Orthorhombic TaSiC2 from first principles

This crystal was built from GeSiC2 (Pmm2; itself made from C by substitution) by replacing Ge by Ta.

Method
The geometry is from PBEsol (GPAW, 550 eV cutoff) under symmetry constraints. Single-point runs followed with LAK (VASP).

Computing times, on virtual CPUs of a shared server
Method | k-points | One run
PBEsol (GPAW) | 10×14×7 | 96 s on 2 CPUs
LAK (VASP) | 10×14×7 | not given
One run is the wall time to compute the 4-atom cell from scratch, at fixed geometry with those k-points, plus any analysis of its bands, orbitals and charges, which differs between methods.

The cell's proportions changed by 40% as it relaxed. A machine-learned potential finds that this structure, once disturbed, distorts and gains at least 83 meV per atom. The density of states is a broadened average over interpolated bands, and can be 20% or more from the value at the Fermi level itself. The formation energy's elemental references include diamond-cubic C. The Fermi velocity is from interpolated bands, which at times puts it 10 to 20% too low.

Properties
Formation energy (eV/atom): PBEsol gives 0.441
Volume per atom (Å³): PBEsol gives 11.45
Density of states at E_F (states/eV per atom): PBEsol gives 0.36, LAK gives 0.29
Mean Fermi velocity (10⁵ m/s): PBEsol gives 3.8, LAK gives 4.1

It has no band gap in PBEsol. PBE in the program VASP has no result, as its relaxation didn't settle in 14 steps. The machine-learned potential PET-OMat-S has no result, as it relaxes the parent to another structure.

Stability
In PBEsol it is unstable against its elements.

Structure
The crystal is orthorhombic (Pmm2). Its primitive cell in extended XYZ format, in Å:
4
Lattice="2.875 0 0 0 2.5847 0 0 0 6.1632" pbc="T T T"
C 0 0 5.658
C 0 1.292 4.909
Si 1.438 1.292 3.555
Ta 1.438 0 1.286